Relaxed structures: Ca2Pd3Sb

In Ca2Pd3Sb, every Pd atom was replaced by Cu or Pt. Each began in the structure of Ca2Pd3Sb, and the atoms and the lattice relaxed within its symmetry.

Ca2Pd3Sb (R-3m), relaxed in PBEsol (our DFT code):
{"group": "R-3m", "cell": {"a": 5.617, "c": 12.967}, "sites": [["Ca", "6c", 0, 0, 0.3754], ["Pd", "9d", 0, 0.5, 0.5], ["Sb", "3a", 0, 0, 0]]}

Ca2Pd3Sb (R-3m), relaxed in TM (VASP):
{"group": "R-3m", "cell": {"a": 5.634, "c": 13.015}, "sites": [["Ca", "6c", 0, 0, 0.3757], ["Pd", "9d", 0, 0.5, 0.5], ["Sb", "3a", 0, 0, 0]]}

Ca2Pd3Sb (R-3m), relaxed in r2SCAN+D3(BJ) (our DFT code):
{"group": "R-3m", "cell": {"a": 5.624, "c": 13.004}, "sites": [["Ca", "6c", 0, 0, 0.3752], ["Pd", "9d", 0, 0.5, 0.5], ["Sb", "3a", 0, 0, 0]]}

Ca2Cu3Sb (R-3m), relaxed in PBEsol (our DFT code):
{"group": "R-3m", "cell": {"a": 5.349, "c": 13.559}, "sites": [["Ca", "6c", 0, 0, 0.3778], ["Cu", "9d", 0, 0.5, 0.5], ["Sb", "3a", 0, 0, 0]]}

Ca2Cu3Sb (R-3m), relaxed in TM (VASP):
{"group": "R-3m", "cell": {"a": 5.365, "c": 13.447}, "sites": [["Ca", "6c", 0, 0, 0.3771], ["Cu", "9d", 0, 0.5, 0.5], ["Sb", "3a", 0, 0, 0]]}

Ca2Cu3Sb (R-3m), relaxed in r2SCAN+D3(BJ) (our DFT code):
{"group": "R-3m", "cell": {"a": 5.348, "c": 13.569}, "sites": [["Ca", "6c", 0, 0, 0.378], ["Cu", "9d", 0, 0.5, 0.5], ["Sb", "3a", 0, 0, 0]]}

Ca2Pt3Sb (R-3m), relaxed in TM (VASP):
{"group": "R-3m", "cell": {"a": 5.592, "c": 13.015}, "sites": [["Ca", "6c", 0, 0, 0.3772], ["Pt", "9d", 0, 0.5, 0.5], ["Sb", "3a", 0, 0, 0]]}

Ca2Pt3Sb (R-3m), relaxed in r2SCAN+D3(BJ) (our DFT code):
{"group": "R-3m", "cell": {"a": 5.594, "c": 12.982}, "sites": [["Ca", "6c", 0, 0, 0.3771], ["Pt", "9d", 0, 0.5, 0.5], ["Sb", "3a", 0, 0, 0]]}

Ca2Cu3Sb (R-3m), held on the lattice of Ca2Pd3Sb, relaxed in r2SCAN (our DFT code):
{"group": "R-3m", "cell": {"a": 5.67, "c": 13.071}, "sites": [["Ca", "6c", 0, 0, 0.3735], ["Cu", "9d", 0, 0.5, 0.5], ["Sb", "3a", 0, 0, 0]]}

Ca2Cu3Sb (R-3m), held on the lattice of Ca2Pd3Sb, relaxed in PBEsol (our DFT code):
{"group": "R-3m", "cell": {"a": 5.618, "c": 12.966}, "sites": [["Ca", "6c", 0, 0, 0.3736], ["Cu", "9d", 0, 0.5, 0.5], ["Sb", "3a", 0, 0, 0]]}

Ca2Cu3Sb (R-3m), held on the lattice of Ca2Pd3Sb, relaxed in TM (VASP):
{"group": "R-3m", "cell": {"a": 5.634, "c": 13.013}, "sites": [["Ca", "6c", 0, 0, 0.3737], ["Cu", "9d", 0, 0.5, 0.5], ["Sb", "3a", 0, 0, 0]]}

Ca2Cu3Sb (R-3m), held on the lattice of Ca2Pd3Sb, relaxed in r2SCAN+D3(BJ) (our DFT code):
{"group": "R-3m", "cell": {"a": 5.624, "c": 13.005}, "sites": [["Ca", "6c", 0, 0, 0.3739], ["Cu", "9d", 0, 0.5, 0.5], ["Sb", "3a", 0, 0, 0]]}
